CdIn2GeAs4 (I-42m)

The starting structure is a calculated one from the Alexandria database (agm004871959).

Structure relaxed by r2SCAN in the program VASP. Also run on that structure: the hybrid HSE06 (VASP). Relaxed separately: PBEsol (GPAW) and the machine-learned potential MACE-MPA-0.

Computing times, on virtual CPUs of a shared Intel Xeon server
Method | k-points | One run
r2SCAN (VASP) | 8×8×8 | not given
r2SCAN (GPAW) | 8×8×8 | 3.5 min on 8 CPUs
PBEsol (GPAW) | 8×8×8 | 4.1 min on 2 CPUs
SCAN (VASP) | 8×8×8 | not given
TM (VASP) | 8×8×8 | not given
M08-HX (VASP) | 4×4×4 | not given
HSE06 (VASP) | 4×4×4 | not given
MACE-MPA-0 | n/a | under 1 s on 1 CPU
One run is the wall time to compute the 8-atom cell from scratch, at fixed geometry with those k-points, plus any analysis of its bands, orbitals and charges, which differs between methods.

The crystal is tetragonal, I-42m (No. 121), with a = 6.049 Å, c = 11.759 Å. Its sites are Ge 2b (0, 0, 1/2); As 8i (0.265, 0.265, 0.1190); Cd 2a (0, 0, 0); In 4d (0, 1/2, 1/4). Cd has 4 As at 2.67 Å; In has 4 As at 2.64 Å; Ge has 4 As at 2.45 Å.

Property | r2SCAN | HSE06 | PBEsol | MACE-MPA-0
Band gap (eV) | 0.07 | 0.40 | 0.00 | n/a
Formation energy (eV/atom) | −0.268 | n/a | −0.126 | −0.168
Volume per atom (Å³) | 26.89 | n/a | 26.50 | 28.11
Bulk modulus (GPa) | n/a | n/a | n/a | 52

The r2SCAN gap is so narrow that the bands may be crossed or inverted. M08-HX typically makes a semiconductor's gap 2.1 eV too wide. The hybrid M08-HX in the program VASP disagrees on the band gap, giving 2.74 eV.

At 0 K, MACE-MPA-0 finds no imaginary vibration in a supercell of 64 atoms.